Relaxed structures: Sc4RuPd2Zn

In Sc4RuPd2Zn, every Pd atom was replaced by Co, Ni or Cu. Each began in the structure of Sc4RuPd2Zn, and the atoms and the lattice relaxed within its symmetry.

Sc4RuPd2Zn (R-3m), relaxed in HSEsol:
{"group": "R-3m", "cell": {"a": 4.58, "c": 22.717}, "sites": [["Pd", "6c", 0, 0, 0.2507], ["Ru", "3a", 0, 0, 0], ["Sc", "6c", 0, 0, 0.12], ["Sc", "6c", 0, 0, 0.3714], ["Zn", "3b", 0, 0, 0.5]]}

Sc4RuCo2Zn (R-3m), relaxed in PBEsol:
{"group": "R-3m", "cell": {"a": 4.449, "c": 21.944}, "sites": [["Co", "6c", 0, 0, 0.2493], ["Ru", "3a", 0, 0, 0], ["Sc", "6c", 0, 0, 0.1216], ["Sc", "6c", 0, 0, 0.3728], ["Zn", "3b", 0, 0, 0.5]]}

Sc4RuCo2Zn (R-3m), relaxed in r2SCAN+rVV10:
{"group": "R-3m", "cell": {"a": 4.471, "c": 22.064}, "sites": [["Co", "6c", 0, 0, 0.2494], ["Ru", "3a", 0, 0, 0], ["Sc", "6c", 0, 0, 0.1218], ["Sc", "6c", 0, 0, 0.3729], ["Zn", "3b", 0, 0, 0.5]]}

Sc4RuCo2Zn (R-3m), relaxed in HSE06:
{"group": "R-3m", "cell": {"a": 4.491, "c": 22.164}, "sites": [["Co", "6c", 0, 0, 0.25], ["Ru", "3a", 0, 0, 0], ["Sc", "6c", 0, 0, 0.1211], ["Sc", "6c", 0, 0, 0.3724], ["Zn", "3b", 0, 0, 0.5]]}

Sc4RuCo2Zn (R-3m), relaxed in HSEsol:
{"group": "R-3m", "cell": {"a": 4.444, "c": 21.934}, "sites": [["Co", "6c", 0, 0, 0.25], ["Ru", "3a", 0, 0, 0], ["Sc", "6c", 0, 0, 0.1213], ["Sc", "6c", 0, 0, 0.3726], ["Zn", "3b", 0, 0, 0.5]]}

Sc4RuNi2Zn (R-3m), relaxed in HSEsol:
{"group": "R-3m", "cell": {"a": 4.482, "c": 22.246}, "sites": [["Ni", "6c", 0, 0, 0.252], ["Ru", "3a", 0, 0, 0], ["Sc", "6c", 0, 0, 0.1203], ["Sc", "6c", 0, 0, 0.372], ["Zn", "3b", 0, 0, 0.5]]}

Sc4RuCu2Zn (R-3m), relaxed in PBEsol:
{"group": "R-3m", "cell": {"a": 4.558, "c": 22.321}, "sites": [["Cu", "6c", 0, 0, 0.2487], ["Ru", "3a", 0, 0, 0], ["Sc", "6c", 0, 0, 0.1208], ["Sc", "6c", 0, 0, 0.3716], ["Zn", "3b", 0, 0, 0.5]]}

Sc4RuCu2Zn (R-3m), relaxed in r2SCAN+rVV10:
{"group": "R-3m", "cell": {"a": 4.578, "c": 22.46}, "sites": [["Cu", "6c", 0, 0, 0.2494], ["Ru", "3a", 0, 0, 0], ["Sc", "6c", 0, 0, 0.1211], ["Sc", "6c", 0, 0, 0.3718], ["Zn", "3b", 0, 0, 0.5]]}

Sc4RuCu2Zn (R-3m), relaxed in HSE06:
{"group": "R-3m", "cell": {"a": 4.615, "c": 22.72}, "sites": [["Cu", "6c", 0, 0, 0.2495], ["Ru", "3a", 0, 0, 0], ["Sc", "6c", 0, 0, 0.12], ["Sc", "6c", 0, 0, 0.3709], ["Zn", "3b", 0, 0, 0.5]]}

Sc4RuCu2Zn (R-3m), relaxed in HSEsol:
{"group": "R-3m", "cell": {"a": 4.566, "c": 22.471}, "sites": [["Cu", "6c", 0, 0, 0.2495], ["Ru", "3a", 0, 0, 0], ["Sc", "6c", 0, 0, 0.1203], ["Sc", "6c", 0, 0, 0.3711], ["Zn", "3b", 0, 0, 0.5]]}

Sc4RuCu2Zn (R-3m), held on the lattice of Sc4RuPd2Zn, relaxed in r2SCAN:
{"group": "R-3m", "cell": {"a": 4.624, "c": 22.81}, "sites": [["Cu", "6c", 0, 0, 0.2495], ["Ru", "3a", 0, 0, 0], ["Sc", "6c", 0, 0, 0.1205], ["Sc", "6c", 0, 0, 0.3713], ["Zn", "3b", 0, 0, 0.5]]}

Sc4RuCu2Zn (R-3m), held on the lattice of Sc4RuPd2Zn, relaxed in PBEsol:
{"group": "R-3m", "cell": {"a": 4.587, "c": 22.597}, "sites": [["Cu", "6c", 0, 0, 0.2488], ["Ru", "3a", 0, 0, 0], ["Sc", "6c", 0, 0, 0.1204], ["Sc", "6c", 0, 0, 0.3713], ["Zn", "3b", 0, 0, 0.5]]}

Sc4RuCu2Zn (R-3m), held on the lattice of Sc4RuPd2Zn, relaxed in r2SCAN+rVV10:
{"group": "R-3m", "cell": {"a": 4.607, "c": 22.724}, "sites": [["Cu", "6c", 0, 0, 0.2496], ["Ru", "3a", 0, 0, 0], ["Sc", "6c", 0, 0, 0.1207], ["Sc", "6c", 0, 0, 0.3715], ["Zn", "3b", 0, 0, 0.5]]}

Sc4RuCu2Zn (R-3m), held on the lattice of Sc4RuPd2Zn, relaxed in HSE06:
{"group": "R-3m", "cell": {"a": 4.625, "c": 22.96}, "sites": [["Cu", "6c", 0, 0, 0.2497], ["Ru", "3a", 0, 0, 0], ["Sc", "6c", 0, 0, 0.1198], ["Sc", "6c", 0, 0, 0.3706], ["Zn", "3b", 0, 0, 0.5]]}

Sc4RuCu2Zn (R-3m), held on the lattice of Sc4RuPd2Zn, relaxed in HSEsol:
{"group": "R-3m", "cell": {"a": 4.58, "c": 22.719}, "sites": [["Cu", "6c", 0, 0, 0.2498], ["Ru", "3a", 0, 0, 0], ["Sc", "6c", 0, 0, 0.12], ["Sc", "6c", 0, 0, 0.3709], ["Zn", "3b", 0, 0, 0.5]]}
